Relaxed structures: MgTe2

Biaxial strain was applied to MgTe2 in the (111) plane. Positive strain is tensile. The atoms and the rest of the lattice relaxed, so that the only stress is the imposed one.

MgTe2 (Pa-3), relaxed in LDA (SIESTA):
{"group": "Pa-3", "cell": {"a": 6.947}, "sites": [["Mg", "4a", 0, 0, 0], ["Te", "8c", 0.1159, 0.6159, 0.8841]]}

MgTe2 (Pa-3), -1.5% biaxial strain in the (111) plane, relaxed in PBE (VASP):
{"group": "R-3", "cell": {"a": 9.899, "c": 12.429}, "sites": [["Mg", "3a", 0, 0, 0], ["Mg", "9e", 0, 0.5, 0], ["Te", "6c", 0, 0, 0.3877], ["Te", "18f", 0.0132, 0.2565, 0.8698]]}

MgTe2 (Pa-3), -1.5% biaxial strain in the (111) plane, relaxed in LDA (SIESTA):
{"group": "R-3", "cell": {"a": 9.677, "c": 12.171}, "sites": [["Mg", "3a", 0, 0, 0], ["Mg", "9e", 0, 0.5, 0], ["Te", "6c", 0, 0, 0.3854], ["Te", "18f", 0.0097, 0.2547, 0.8703]]}

MgTe2 (Pa-3), -0.75% biaxial strain in the (111) plane, relaxed in PBE (VASP):
{"group": "R-3", "cell": {"a": 9.974, "c": 12.367}, "sites": [["Mg", "3a", 0, 0, 0], ["Mg", "9e", 0, 0.5, 0], ["Te", "6c", 0, 0, 0.3872], ["Te", "18f", 0.0144, 0.2572, 0.8704]]}

MgTe2 (Pa-3), -0.75% biaxial strain in the (111) plane, relaxed in LDA (SIESTA):
{"group": "R-3", "cell": {"a": 9.751, "c": 12.102}, "sites": [["Mg", "3a", 0, 0, 0], ["Mg", "9e", 0, 0.5, 0], ["Te", "6c", 0, 0, 0.3848], ["Te", "18f", 0.0109, 0.2554, 0.8711]]}

MgTe2 (Pa-3), +0.75% biaxial strain in the (111) plane, relaxed in PBE (VASP):
{"group": "R-3", "cell": {"a": 10.125, "c": 12.245}, "sites": [["Mg", "3a", 0, 0, 0], ["Mg", "9e", 0, 0.5, 0], ["Te", "6c", 0, 0, 0.3861], ["Te", "18f", 0.0167, 0.2583, 0.8718]]}

MgTe2 (Pa-3), +0.75% biaxial strain in the (111) plane, relaxed in LDA (SIESTA):
{"group": "R-3", "cell": {"a": 9.899, "c": 11.962}, "sites": [["Mg", "3a", 0, 0, 0], ["Mg", "9e", 0, 0.5, 0], ["Te", "6c", 0, 0, 0.3835], ["Te", "18f", 0.0135, 0.2567, 0.8728]]}

MgTe2 (Pa-3), +1.5% biaxial strain in the (111) plane, relaxed in PBE (VASP):
{"group": "R-3", "cell": {"a": 10.2, "c": 12.184}, "sites": [["Mg", "3a", 0, 0, 0], ["Mg", "9e", 0, 0.5, 0], ["Te", "6c", 0, 0, 0.3855], ["Te", "18f", 0.0178, 0.2589, 0.8726]]}

MgTe2 (Pa-3), +1.5% biaxial strain in the (111) plane, relaxed in LDA (SIESTA):
{"group": "R-3", "cell": {"a": 9.972, "c": 11.891}, "sites": [["Mg", "3a", 0, 0, 0], ["Mg", "9e", 0, 0.5, 0], ["Te", "6c", 0, 0, 0.3828], ["Te", "18f", 0.0147, 0.2573, 0.8738]]}

MgTe2 (Pa-3), +1.5% biaxial strain in the (111) plane, other dimensions held, relaxed in PBE (VASP):
{"group": "R-3", "cell": {"a": 10.2, "c": 12.308}, "sites": [["Mg", "3a", 0, 0, 0], ["Mg", "9e", 0, 0.5, 0], ["Te", "6c", 0, 0, 0.3865], ["Te", "18f", 0.0175, 0.2587, 0.8718]]}

MgTe2 (Pa-3), +1.5% biaxial strain in the (111) plane, other dimensions held, relaxed in LDA (SIESTA):
{"group": "R-3", "cell": {"a": 9.972, "c": 12.033}, "sites": [["Mg", "3a", 0, 0, 0], ["Mg", "9e", 0, 0.5, 0], ["Te", "6c", 0, 0, 0.384], ["Te", "18f", 0.0143, 0.2571, 0.8728]]}
